Relaxed structures: Na2SO4

One point defect at a time was put into Na2SO4: Na vacancy; Na interstitial. The perfect cell has 42 atoms. Its lattice was held, and the atoms relaxed.

Na2SO4 (Fddd), relaxed in r2SCAN:
{"group": "Fddd", "origin": 2, "cell": {"a": 5.856, "b": 9.732, "c": 12.268}, "sites": [["Na", "16f", 0.125, 0.31, 0.125], ["O", "32h", 0.0213, 0.285, 0.9433], ["S", "8b", 0.125, 0.125, 0.625]]}

Na2SO4 (Fddd), relaxed in r2SCAN+D4:
{"group": "Fddd", "origin": 2, "cell": {"a": 5.832, "b": 9.676, "c": 12.227}, "sites": [["Na", "16f", 0.125, 0.3094, 0.125], ["O", "32h", 0.0218, 0.2845, 0.9435], ["S", "8b", 0.125, 0.125, 0.625]]}

A neutral Na vacancy in Na2SO4 (Fddd), 42-atom cell, spin-polarized, relaxed in r2SCAN:
41
Lattice="0 -4.8662 -6.1339 0 -4.8662 6.1339 -8.7838 -4.8662 0" pbc="T T T"
O -2.072 -5.722 -5.281
O -6.672 -9.024 -5.244
O -3.588 -8.217 -3.913
O -5.239 -6.4 -3.883
S -4.416 -7.315 -3.075
Na -1.464 -5.505 -3.067
Na -7.344 -9.116 -2.996
O -6.472 -11.266 -2.251
O -2.351 -3.311 -2.259
O -5.292 -8.174 -2.238
O -3.506 -6.489 -2.235
O -3.545 -10.43 -1.022
O -0.856 -5.722 -0.853
O -5.04 -4.158 -0.889
O -7.996 -8.796 -0.763
O -6.754 -5.881 -0.796
O -1.82 -8.746 -0.712
Na -3.213 -2.89 -0.05
S -2.791 -9.64 -0.034
Na -5.856 -8.189 0
Na -2.871 -6.634 -0.01
S -5.856 -5.011 0
S -0.137 -4.774 0.034
Na -0.057 -1.768 0.01
Na -8.499 -12.623 0.05
O -1.108 -3.88 0.712
O -3.716 -8.796 0.763
O -4.958 -5.881 0.796
O -8.167 -10.43 1.022
O -6.42 -8.174 2.238
O -8.206 -6.489 2.235
O -2.296 -6.424 2.209
O -0.577 -8.177 2.259
Na -4.368 -9.116 2.996
Na -4.421 -5.541 3.033
Na -7.291 -10.407 3.1
S -7.296 -7.315 3.075
S -1.464 -7.3 3.067
Na -1.464 -4.229 3.067
O -8.124 -8.217 3.913
O -0.632 -6.424 3.925

A neutral Na vacancy in Na2SO4 (Fddd), 42-atom cell, spin-polarized, relaxed in PBEsol:
41
Lattice="0 -4.9023 -6.1615 0 -4.9023 6.1615 -8.8168 -4.9023 0" pbc="T T T"
O -6.703 -9.1 -5.271
O -2.068 -5.759 -5.307
O -3.6 -8.27 -3.933
O -5.264 -6.447 -3.888
S -4.43 -7.368 -3.083
Na -1.469 -5.541 -3.081
Na -7.366 -9.186 -3.014
O -6.492 -11.349 -2.274
O -2.36 -3.331 -2.268
O -5.305 -8.238 -2.241
O -3.512 -6.539 -2.24
O -3.557 -10.511 -1.023
O -0.871 -5.759 -0.855
O -5.053 -4.198 -0.891
O -8.026 -8.867 -0.77
O -6.777 -5.93 -0.805
O -1.83 -8.808 -0.721
Na -8.521 -12.714 0.049
S -2.799 -9.711 -0.035
Na -5.878 -8.243 0
Na -2.886 -6.689 -0.008
S -5.878 -5.054 0
S -0.14 -4.809 0.035
Na -3.235 -2.91 -0.049
Na -0.053 -1.787 0.008
O -1.109 -3.906 0.721
O -3.73 -8.867 0.77
O -4.979 -5.93 0.805
O -8.199 -10.511 1.023
O -6.451 -8.238 2.241
O -8.243 -6.539 2.24
O -2.307 -6.47 2.22
O -0.579 -8.234 2.268
Na -4.39 -9.186 3.014
Na -4.437 -5.575 3.048
Na -7.319 -10.477 3.114
S -7.326 -7.368 3.083
S -1.469 -7.352 3.081
Na -1.469 -4.257 3.081
O -8.156 -8.27 3.933
O -0.632 -6.47 3.942

A neutral Na vacancy in Na2SO4 (Fddd), 42-atom cell, spin-polarized, relaxed in r2SCAN+D4:
41
Lattice="0 -4.8382 -6.1137 0 -4.8382 6.1137 -8.7486 -4.8382 0" pbc="T T T"
O -2.067 -5.697 -5.259
O -6.645 -8.966 -5.223
O -3.57 -8.18 -3.901
O -5.217 -6.361 -3.887
S -4.399 -7.273 -3.071
Na -1.458 -5.477 -3.057
Na -7.318 -9.062 -2.986
O -6.448 -11.199 -2.227
O -5.279 -8.125 -2.233
O -3.492 -6.446 -2.231
O -2.343 -3.295 -2.248
O -3.541 -10.37 -1.017
O -0.849 -5.697 -0.855
O -5.019 -4.128 -0.891
O -7.964 -8.737 -0.767
O -6.731 -5.85 -0.794
O -1.809 -8.695 -0.711
Na -8.462 -12.552 0.048
S -2.782 -9.584 -0.032
Na -5.832 -8.158 0
Na -2.858 -6.588 -0.013
S -5.832 -4.981 0
S -0.134 -4.745 0.032
Na -3.203 -2.875 -0.048
Na -0.058 -1.75 0.013
O -1.107 -3.857 0.711
O -3.701 -8.737 0.767
O -4.934 -5.85 0.794
O -8.123 -10.37 1.017
O -6.385 -8.125 2.233
O -0.574 -8.133 2.248
O -8.173 -6.446 2.231
O -2.291 -6.381 2.201
Na -4.347 -9.062 2.986
Na -4.406 -5.517 3.024
Na -7.259 -10.355 3.09
S -7.266 -7.273 3.071
S -1.458 -7.257 3.057
Na -1.458 -4.2 3.057
O -8.095 -8.18 3.901
O -0.625 -6.381 3.913

A neutral Na interstitial in Na2SO4 (Fddd), 42-atom cell, relaxed in r2SCAN:
{"group": "C2", "cell": {"a": 9.732, "b": 12.268, "c": 10.042, "beta": 118.99}, "sites": [["Na", "2b", 0, 0.9795, 0.5], ["Na", "4c", 0.0113, 0.1766, 0.6737], ["Na", "4c", 0.0215, 0.4194, 0.165], ["Na", "4c", 0.147, 0.669, 0.6714], ["Na", "4c", 0.1551, 0.9186, 0.158], ["Na", "4c", 0.1861, 0.6655, 0.0046], ["Na", "4c", 0.2129, 0.8972, 0.4844], ["O", "4c", 0.0187, 0.9893, 0.7358], ["O", "4c", 0.0285, 0.5991, 0.2278], ["O", "4c", 0.0368, 0.3532, 0.3998], ["O", "4c", 0.0384, 0.2396, 0.9008], ["O", "4c", 0.1174, 0.843, 0.9172], ["O", "4c", 0.1275, 0.7259, 0.4357], ["O", "4c", 0.1392, 0.49, 0.5973], ["O", "4c", 0.1399, 0.1022, 0.0952], ["O", "4c", 0.1907, 0.858, 0.7139], ["O", "4c", 0.1959, 0.0905, 0.5716], ["O", "4c", 0.2006, 0.4822, 0.0728], ["O", "4c", 0.2173, 0.7368, 0.2465], ["S", "2a", 0, 0.1705, 0], ["S", "2b", 0, 0.4224, 0.5], ["S", "4c", 0.1584, 0.9176, 0.8259], ["S", "4c", 0.1684, 0.663, 0.3332]]}

A neutral Na interstitial in Na2SO4 (Fddd), 42-atom cell, relaxed in PBEsol:
{"group": "C2", "cell": {"a": 9.805, "b": 12.323, "c": 10.088, "beta": 119.07}, "sites": [["Na", "2b", 0, 0.9806, 0.5], ["Na", "4c", 0.0117, 0.1769, 0.6744], ["Na", "4c", 0.0227, 0.4195, 0.1653], ["Na", "4c", 0.1466, 0.6691, 0.6711], ["Na", "4c", 0.1548, 0.9189, 0.1575], ["Na", "4c", 0.1862, 0.6657, 0.0045], ["Na", "4c", 0.2135, 0.8959, 0.483], ["O", "4c", 0.0186, 0.9895, 0.7356], ["O", "4c", 0.0286, 0.5989, 0.227], ["O", "4c", 0.0366, 0.353, 0.3996], ["O", "4c", 0.0383, 0.24, 0.9008], ["O", "4c", 0.1173, 0.8433, 0.9179], ["O", "4c", 0.1269, 0.7257, 0.4353], ["O", "4c", 0.1391, 0.4899, 0.5976], ["O", "4c", 0.1398, 0.1024, 0.0955], ["O", "4c", 0.1905, 0.8576, 0.7144], ["O", "4c", 0.1962, 0.0903, 0.571], ["O", "4c", 0.2008, 0.4825, 0.0725], ["O", "4c", 0.2173, 0.7368, 0.2466], ["S", "2a", 0, 0.1708, 0], ["S", "2b", 0, 0.4223, 0.5], ["S", "4c", 0.1583, 0.9177, 0.8261], ["S", "4c", 0.1683, 0.6628, 0.3331]]}

A neutral Na interstitial in Na2SO4 (Fddd), 42-atom cell, relaxed in r2SCAN+D4:
{"group": "C2", "cell": {"a": 9.676, "b": 12.227, "c": 9.997, "beta": 118.94}, "sites": [["Na", "2b", 0, 0.9785, 0.5], ["Na", "4c", 0.0099, 0.1765, 0.6726], ["Na", "4c", 0.0217, 0.4194, 0.1654], ["Na", "4c", 0.1475, 0.6694, 0.672], ["Na", "4c", 0.1563, 0.9186, 0.1574], ["Na", "4c", 0.1861, 0.6653, 0.0056], ["Na", "4c", 0.2118, 0.8971, 0.4826], ["O", "4c", 0.0178, 0.9896, 0.7362], ["O", "4c", 0.028, 0.5992, 0.2268], ["O", "4c", 0.0373, 0.3533, 0.3996], ["O", "4c", 0.0381, 0.2398, 0.9001], ["O", "4c", 0.1167, 0.8422, 0.9171], ["O", "4c", 0.1269, 0.7257, 0.4362], ["O", "4c", 0.1397, 0.4905, 0.598], ["O", "4c", 0.1407, 0.102, 0.0951], ["O", "4c", 0.1904, 0.8582, 0.713], ["O", "4c", 0.1953, 0.0903, 0.5713], ["O", "4c", 0.2, 0.4819, 0.0719], ["O", "4c", 0.2183, 0.7375, 0.247], ["S", "2a", 0, 0.1705, 0], ["S", "2b", 0, 0.4228, 0.5], ["S", "4c", 0.1581, 0.9174, 0.826], ["S", "4c", 0.1685, 0.6631, 0.3333]]}
